Crystal record: TiV5 (Cmmm)

The starting structure is a calculated one from the Alexandria database (agm001192610).

Method
We optimised the atoms and lattice with plane-wave PBEsol, keeping the symmetry. For comparison we relaxed it with the hybrid HSE06, the machine-learned potential MACE-MPA-0 and r2SCAN.

Computing times, on virtual CPUs of a shared AMD EPYC server
Method | k-points | One run
PBEsol | 9×12×6 | 48 s on 1 CPU
r2SCAN | 9×12×6 | 48 s on 1 CPU
HSE06 | 7×10×5 | 66 s on 4 CPUs
HSE12s | 7×10×5 | 65 s on 4 CPUs
MACE-MPA-0 | n/a | under 1 s on 1 CPU
One run is the wall time to compute the 6-atom cell from scratch, at fixed geometry with those k-points, plus any analysis of its bands, orbitals and charges, which differs between methods.

HSE06 tends to make a metal's bands too wide and its moments too large, so a GGA is often nearer to measurement. The density of states is a broadened average over interpolated bands, and can be 20% or more from the value at the Fermi level itself.

Properties
Formation energy (eV/atom): PBEsol gives 0.041, HSE06 gives 0.049, MACE-MPA-0 gives 0.044, r2SCAN gives 0.048
Volume per atom (Å³): PBEsol gives 13.51, HSE06 gives 13.73, MACE-MPA-0 gives 13.87, r2SCAN gives 13.88
Bulk modulus (GPa): PBEsol gives 176, r2SCAN gives 173
Density of states at E_F (states/eV per atom): PBEsol gives 1.72, HSE06 gives 1.09, r2SCAN gives 1.62
Shear modulus (GPa): PBEsol gives 34, r2SCAN gives 34
Debye temperature from elasticity (K): PBEsol gives 330, r2SCAN gives 333

It has no band gap in PBEsol, and the states at the Fermi level are mainly V d. It has none in HSE06 or HSE12s either.

Stability
At 0 K, PBEsol finds no imaginary vibration at the zone centre, though HSE06 finds it unstable against strain. In PBEsol it is unstable against its elements.

Structure
data_TiV5
_symmetry_space_group_name_H-M 'Cmmm'
_symmetry_Int_Tables_number 65
_cell_length_a 4.309
_cell_length_b 12.56
_cell_length_c 2.995
_cell_angle_alpha 90
_cell_angle_beta 90
_cell_angle_gamma 90
loop_
_atom_site_label
_atom_site_fract_x
_atom_site_fract_y
_atom_site_fract_z
Ti1 0 0 0
V1 0 0.5 0.5
V2 0 0.3341 0
V3 0 0.1768 0.5